Orthorhombic Ca5V2Bi6 from first principles

The starting structure is that of Ca5Al2Bi6 (Pbam), with Al replaced by V.

VASP relaxed the atoms and the lattice in PBE, with PBE PAW potentials (Ca_pv, V_pv, Bi), a 520 eV cutoff, Gaussian smearing of 0.1 eV and 4×1×6 k-points along the computed cell's own vectors. The spins are collinear and spin–orbit coupling is left out, so no moment has an orbital part. An atom's moment is the part within a sphere round it, so the atoms' moments needn't add up to the cell's. In a test, such moments on V to Ni lay typically 0.2 to 0.4 μB from measured ordered moments. In a test, a search of spin orders like the one below ended with antiparallel spins for three in four known antiferromagnets, and with parallel ones for seven in eight ferromagnets.

Computing times, on virtual CPUs of a shared Intel Xeon server
Method | k-points | Work | Runs | Total CPU time
PBE (VASP) | 4×1×6 | 1 cell of 26 atoms, relaxed | 5 | 6.3 h
A total includes any relaxation, mostly from another method's geometry, and further runs for band edges, spin states, other properties or references, whose cells and meshes can differ.

The PBE formation energy is against the pure elements, each relaxed by the same method, and has no fitted corrections. In a test on known compounds, such values lay typically 0.05 eV per atom from measured enthalpies, and over 0.18 in one case of ten. It doesn't show whether the crystal is stable against other compounds.

The crystal is orthorhombic, Pbam (No. 55), with a = 7.579 Å, b = 23.439 Å, c = 4.613 Å. These and the sites are of the conventional cell, and the computed one has 26 atoms.

Element | Site | Position | Spin moment in PBE (μB)
Ca | 4g | 0.0279, 0.0876, 0 | 0.00
Ca | 4g | 0.2275, 0.2496, 0 | −0.02
Ca | 2c | 0, 1/2, 0 | 0.00
V | 4h | 0.1772, 0.3805, 1/2 | 1.94
Bi | 4g | 0.4816, 0.1360, 0 | −0.19
Bi | 4h | 0.4736, 0.3124, 1/2 | −0.13
Bi | 4h | 0.2906, 0.4947, 1/2 | −0.07

Property | Method and value
Net spin moment of the 26-atom cell | PBE gives 7.00 μB
Formation energy | PBE gives −0.402 eV/atom
Volume | PBE gives 31.52 Å³ per atom

In PBE the state given has parallel spins, and no gap or one of under 0.1 eV. Its spins started with sizes of 2.5 μB on V. The crystal was first relaxed from a start with parallel spins, and two other patterns of signs were then tried at that geometry. The first state is the one given. The nearest other had antiparallel spins that cancel, and lay 24 meV per atom of V above it. An order that wasn't tried may lie lower. The relaxation kept the symmetry of the atoms and their starting spins. Any distortions of under 0.02 Å were then averaged out.